CdFeCr2O6 (Pmc21)

The starting structure is that of CdTiO3 (Pmc21), with the Cd on one of its sites replaced by Fe, and Ti replaced by Cr.

VASP relaxed the atoms and the lattice in PBE+U, with PBE PAW potentials (O, Cr_pv, Fe_pv, Cd), a 520 eV cutoff, Gaussian smearing of 0.05 eV, U = 3.7 eV on Cr d, U = 5.3 eV on Fe d and 3×5×4 k-points along the computed cell's own vectors. r2SCAN was run once at that geometry, with no U, from the same starting spins. Its potential for Cr has the 3p shell in the core. The spins are collinear and spin–orbit coupling is left out, so no moment has an orbital part. An atom's moment is the part within a sphere round it, so the atoms' moments needn't add up to the cell's. In a test, such moments on V to Ni lay typically 0.2 to 0.4 μB from measured ordered moments. In a test, a search of spin orders like the one below ended with antiparallel spins for three in four known antiferromagnets, and with parallel ones for seven in eight ferromagnets.

Computing times, on virtual CPUs of a shared server
Method | k-points | Work | Runs | Total CPU time
PBE+U (VASP) | 3×5×4 | 1 cell of 20 atoms, relaxed | 11 | 3 h
r2SCAN (VASP) | 3×5×4 | 1 cell of 20 atoms, fixed geometry | 1 | 31 min
A total includes any relaxation, mostly from another method's geometry, and further runs for band edges, spin states, other properties or references, whose cells and meshes can differ.

In a metal, r2SCAN tends to overstate moments. The PBE+U formation energy is against the pure elements, each relaxed by the same method but with no U on Cr or Fe. It includes the fitted corrections of Wang et al. (2021) that the Materials Project uses: −0.687 eV for each O, −1.999 eV for each Cr and −2.256 eV for each Fe. In a test on known compounds, such values lay typically 0.05 eV per atom from measured enthalpies, and over 0.18 in one case of ten. It doesn't show whether the crystal is stable against other compounds.

The crystal is orthorhombic (Pmc21). Its 20-atom cell in JSON:
{"lattice_angstrom": [[7.6225, 0.0, 0.0], [0.0, 5.2034, 0.0], [0.0, 0.0, 5.3278]], "species": ["O", "O", "O", "O", "O", "O", "O", "O", "O", "O", "O", "O", "Cr", "Cr", "Cr", "Cr", "Fe", "Fe", "Cd", "Cd"], "fractional": [[0.8285, 0.076, 0.8238], [0.1715, 0.924, 0.3238], [0.8285, 0.924, 0.3238], [0.1715, 0.076, 0.8238], [0.7236, 0.4155, 0.4761], [0.2764, 0.5845, 0.9761], [0.7236, 0.5845, 0.9761], [0.2764, 0.4155, 0.4761], [0.5, 0.1693, 0.1002], [0.5, 0.8307, 0.6002], [0.0, 0.3723, 0.2157], [0.0, 0.6277, 0.7157], [0.2416, 0.7508, 0.6471], [0.7584, 0.2492, 0.1471], [0.2416, 0.2492, 0.1471], [0.7584, 0.7508, 0.6471], [0.0, 0.7348, 0.0939], [0.0, 0.2652, 0.5939], [0.5, 0.2549, 0.6863], [0.5, 0.7451, 0.1863]]}

Spin moments in μB, in the same order of atoms:
PBE+U: −0.31 −0.31 −0.31 −0.31 −0.18 −0.18 −0.18 −0.18 −0.06 −0.06 −0.21 −0.21 2.77 2.77 2.77 2.77 −4.25 −4.25 0.00 0.00
r2SCAN: −0.28 −0.28 −0.28 −0.28 −0.14 −0.14 −0.14 −0.14 0.00 0.00 −0.24 −0.24 2.59 2.59 2.59 2.59 −4.07 −4.07 0.01 0.01

Net spin moment of the 20-atom cell: PBE+U gives 0.00 μB, r2SCAN gives 0.00 μB
Formation energy: PBE+U gives −1.804 eV/atom
Volume: PBE+U gives 10.57 Å³ per atom

In PBE+U the state given has antiparallel spins that cancel, and no gap or one of under 0.1 eV. Its spins started with sizes of 4 μB on Cr and 5 μB on Fe. The crystal was first relaxed from a start with parallel spins, and two other patterns of signs were then tried at that geometry. The lower lay 34 meV per atom of Cr or Fe below the first state, so it was relaxed in its turn and is the one given. The first had parallel spins, with a net moment of 20.00 μB for this cell. An order that wasn't tried may lie lower. The relaxation kept the symmetry of the atoms and their starting spins. Any distortions of under 0.02 Å were then averaged out.